Relaxed structures: GaAlP2

One point defect at a time was put into GaAlP2: Al vacancy; Ga vacancy; Al interstitial. The perfect cell has 32 atoms. Its lattice was held, and the atoms relaxed.

A neutral Al vacancy in GaAlP2 (Pmn21), 32-atom cell, spin-polarized, relaxed in PBE:
31
Lattice="0 7.7929 5.5015 0 -7.7929 5.5015 7.7943 0 -5.5015" pbc="T T T"
Al 5.862 -0.95 -2.773
P 3.904 -0.966 -1.383
Ga 3.897 -2.925 0
Al 3.864 0.973 0.008
P 5.895 -6.819 1.337
P 1.899 0.974 1.337
P 1.94 -2.919 1.381
P 5.852 -2.916 1.387
P 5.838 0.973 1.376
P 5.855 4.874 1.381
Ga 5.861 -4.894 2.721
Al 1.932 -0.95 2.729
Ga 1.934 2.899 2.721
Ga 1.93 -4.882 2.772
Al 5.863 -0.957 2.78
Ga 5.864 2.911 2.772
P 3.898 -4.879 4.123
P 0 -0.979 4.123
P 3.89 -0.966 4.118
P 0 2.921 4.123
P 3.896 2.914 4.123
P 0 -4.92 4.163
Ga 0 -2.957 5.5
Ga 3.897 -2.925 5.501
Al 0 0.972 5.506
Al 3.93 0.973 5.509
Ga 0 4.903 5.489
P 1.942 -2.916 6.888
P 1.957 0.973 6.878
Al 1.932 -0.957 8.281
P 0 -0.932 9.655

A neutral Ga vacancy in GaAlP2 (Pmn21), 32-atom cell, spin-polarized, relaxed in PBE:
31
Lattice="0 7.7929 5.5015 0 -7.7929 5.5015 7.7943 0 -5.5015" pbc="T T T"
Al 5.873 -0.984 -2.717
P 3.893 -0.979 -1.385
Ga 3.93 -2.924 0.003
Al 3.897 0.971 0.001
P 5.891 -2.92 1.341
P 5.848 -6.824 1.381
P 1.955 -2.917 1.381
P 1.946 0.969 1.381
P 5.852 0.976 1.374
P 5.84 4.876 1.381
Ga 5.86 -4.847 2.723
Al 5.86 -0.988 2.729
Ga 1.934 2.946 2.723
Ga 1.928 -4.853 2.772
Al 1.921 -0.984 2.784
Ga 5.867 2.94 2.772
P 3.897 -4.868 4.122
P 3.901 -0.979 4.116
P 0 2.911 4.123
P 3.897 2.925 4.122
P 0 -4.827 4.163
P 0 -1.03 4.167
Al 0 -6.79 5.507
Ga 3.864 -2.924 5.504
Al 0 0.934 5.491
Al 3.897 0.971 5.503
Ga 0 4.867 5.499
P 1.903 -2.92 6.842
P 1.942 0.976 6.876
Al 1.934 -0.988 8.231
P 0 -0.962 9.624

A neutral Al interstitial in GaAlP2 (Pmn21), 32-atom cell, relaxed in PBE:
33
Lattice="0 7.7929 5.5015 0 -7.7929 5.5015 7.7943 0 -5.5015" pbc="T T T"
Al 5.846 -1.041 -2.691
P 3.884 -0.937 -1.4
Al 5.846 -4.881 0.031
Ga 3.803 -2.838 -0.011
Al 3.889 0.97 0
P 5.846 0.937 1.335
P 5.846 -6.883 1.41
P 1.92 -2.896 1.389
P 5.846 -2.901 1.39
P 1.959 0.967 1.374
P 5.846 4.893 1.354
Ga 5.846 2.908 2.635
Ga 1.998 -4.856 2.702
Al 1.951 -0.96 2.746
Ga 1.899 2.937 2.702
Al 5.846 -0.92 2.791
Ga 5.846 -4.884 2.89
P 0.013 -4.889 4.121
P 3.889 -0.994 4.109
P 0.013 -0.937 4.102
P 3.884 2.904 4.121
P 3.869 -4.875 4.157
P 0.028 2.918 4.157
Al 0.048 -6.889 5.502
Ga 3.898 -2.919 5.499
Ga 0.094 -2.838 5.491
Al 3.849 0.904 5.502
Al 0.008 0.97 5.501
Ga 0 4.874 5.499
P 1.978 -2.896 6.891
P 1.938 0.967 6.876
Al 1.946 -0.96 8.247
P 0.008 -0.994 9.61
